Relaxed structures: NiSi

In NiSi, one Si atom in 16 was replaced by Cu or Au. All runs used one cell of 32 atoms, in which the atoms and the lattice relaxed.

Cu substituting for Si in NiSi (P213), 1 in 16, relaxed in r2SCAN:
{"group": "R3", "cell": {"a": 12.565, "c": 7.76}, "sites": [["Cu", "3a", 0, 0, 0.5993], ["Ni", "3a", 0, 0, 0.9123], ["Ni", "9b", 0.0452, 0.6977, 0.7005], ["Ni", "9b", 0.0523, 0.2097, 0.7076], ["Ni", "9b", 0.1375, 0.0166, 0.3551], ["Ni", "9b", 0.1508, 0.4507, 0.6981], ["Ni", "9b", 0.1663, 0.8321, 0.2328], ["Si", "9b", 0.0185, 0.882, 0.1331], ["Si", "9b", 0.0211, 0.3863, 0.1354], ["Si", "9b", 0.0321, 0.8218, 0.4736], ["Si", "9b", 0.1649, 0.8302, 0.9303], ["Si", "9b", 0.1895, 0.7155, 0.4628]]}

Cu substituting for Si in NiSi (P213), 1 in 16, relaxed in PBEsol:
{"group": "R3", "cell": {"a": 12.565, "c": 7.772}, "sites": [["Cu", "3a", 0, 0, 0.5993], ["Ni", "3a", 0, 0, 0.912], ["Ni", "9b", 0.0451, 0.6978, 0.7008], ["Ni", "9b", 0.0525, 0.2099, 0.7077], ["Ni", "9b", 0.1373, 0.0169, 0.355], ["Ni", "9b", 0.1508, 0.4507, 0.698], ["Ni", "9b", 0.1662, 0.8321, 0.2329], ["Si", "9b", 0.0188, 0.8822, 0.1331], ["Si", "9b", 0.0215, 0.3865, 0.1355], ["Si", "9b", 0.0321, 0.8218, 0.474], ["Si", "9b", 0.1648, 0.83, 0.9301], ["Si", "9b", 0.1902, 0.716, 0.4626]]}

Cu substituting for Si in NiSi (P213), 1 in 16, relaxed in r2SCAN+SOC:
{"group": "R3", "cell": {"a": 12.568, "c": 7.759}, "sites": [["Cu", "3a", 0, 0, 0.5993], ["Ni", "3a", 0, 0, 0.9123], ["Ni", "9b", 0.0452, 0.6977, 0.7004], ["Ni", "9b", 0.0522, 0.2096, 0.7076], ["Ni", "9b", 0.1376, 0.0167, 0.3552], ["Ni", "9b", 0.1507, 0.4508, 0.6982], ["Ni", "9b", 0.1663, 0.8322, 0.2327], ["Si", "9b", 0.0185, 0.882, 0.1332], ["Si", "9b", 0.0211, 0.3863, 0.1355], ["Si", "9b", 0.0321, 0.8218, 0.4736], ["Si", "9b", 0.1648, 0.8302, 0.9303], ["Si", "9b", 0.1895, 0.7155, 0.4628]]}

Cu substituting for Si in NiSi (P213), 1 in 16, relaxed in HSE06:
{"group": "R3", "cell": {"a": 12.555, "c": 7.764}, "sites": [["Cu", "3a", 0, 0, 0.5992], ["Ni", "3a", 0, 0, 0.9135], ["Ni", "9b", 0.0447, 0.6976, 0.7009], ["Ni", "9b", 0.0519, 0.2103, 0.7079], ["Ni", "9b", 0.138, 0.0158, 0.3552], ["Ni", "9b", 0.1519, 0.4511, 0.6983], ["Ni", "9b", 0.1665, 0.8318, 0.2311], ["Si", "9b", 0.0187, 0.8822, 0.1339], ["Si", "9b", 0.0207, 0.3859, 0.136], ["Si", "9b", 0.0322, 0.8214, 0.4733], ["Si", "9b", 0.1649, 0.8304, 0.93], ["Si", "9b", 0.1893, 0.7151, 0.4628]]}

Au substituting for Si in NiSi (P213), 1 in 16, relaxed in r2SCAN:
{"group": "R3", "cell": {"a": 12.635, "c": 7.836}, "sites": [["Au", "3a", 0, 0, 0.596], ["Ni", "3a", 0, 0, 0.9212], ["Ni", "9b", 0.0443, 0.6994, 0.7008], ["Ni", "9b", 0.0551, 0.2159, 0.7119], ["Ni", "9b", 0.1422, 0.0168, 0.347], ["Ni", "9b", 0.1513, 0.4522, 0.6975], ["Ni", "9b", 0.1663, 0.8306, 0.2317], ["Si", "9b", 0.0187, 0.8801, 0.1328], ["Si", "9b", 0.0216, 0.3863, 0.1372], ["Si", "9b", 0.034, 0.8208, 0.4698], ["Si", "9b", 0.1628, 0.8286, 0.9312], ["Si", "9b", 0.1892, 0.7176, 0.4677]]}

Au substituting for Si in NiSi (P213), 1 in 16, relaxed in PBEsol:
{"group": "R3", "cell": {"a": 12.632, "c": 7.844}, "sites": [["Au", "3a", 0, 0, 0.5963], ["Ni", "3a", 0, 0, 0.921], ["Ni", "9b", 0.0441, 0.6994, 0.7012], ["Ni", "9b", 0.0552, 0.2161, 0.7116], ["Ni", "9b", 0.1418, 0.0171, 0.3471], ["Ni", "9b", 0.1513, 0.4522, 0.6972], ["Ni", "9b", 0.1661, 0.8308, 0.2319], ["Si", "9b", 0.0189, 0.8804, 0.1328], ["Si", "9b", 0.0221, 0.3863, 0.1371], ["Si", "9b", 0.0339, 0.8209, 0.4706], ["Si", "9b", 0.1627, 0.8284, 0.9309], ["Si", "9b", 0.1901, 0.718, 0.4671]]}

Au substituting for Si in NiSi (P213), 1 in 16, relaxed in r2SCAN+SOC:
{"group": "R3", "cell": {"a": 12.635, "c": 7.833}, "sites": [["Au", "3a", 0, 0, 0.5962], ["Ni", "3a", 0, 0, 0.9213], ["Ni", "9b", 0.0442, 0.6994, 0.7007], ["Ni", "9b", 0.055, 0.2157, 0.7118], ["Ni", "9b", 0.1422, 0.0169, 0.3473], ["Ni", "9b", 0.1513, 0.4522, 0.6974], ["Ni", "9b", 0.1662, 0.8308, 0.2317], ["Si", "9b", 0.0187, 0.8801, 0.1329], ["Si", "9b", 0.0216, 0.3862, 0.1372], ["Si", "9b", 0.0339, 0.821, 0.47], ["Si", "9b", 0.1627, 0.8285, 0.9311], ["Si", "9b", 0.1893, 0.7176, 0.4674]]}

Au substituting for Si in NiSi (P213), 1 in 16, relaxed in HSE06:
{"group": "R3", "cell": {"a": 12.624, "c": 7.833}, "sites": [["Au", "3a", 0, 0, 0.5964], ["Ni", "3a", 0, 0, 0.9226], ["Ni", "9b", 0.0433, 0.6994, 0.7017], ["Ni", "9b", 0.0543, 0.2162, 0.7118], ["Ni", "9b", 0.1428, 0.0157, 0.3479], ["Ni", "9b", 0.1531, 0.4526, 0.6971], ["Ni", "9b", 0.166, 0.8301, 0.2295], ["Si", "9b", 0.0188, 0.8804, 0.1337], ["Si", "9b", 0.021, 0.3852, 0.1381], ["Si", "9b", 0.034, 0.8207, 0.4699], ["Si", "9b", 0.1627, 0.8288, 0.9305], ["Si", "9b", 0.1895, 0.717, 0.4669]]}
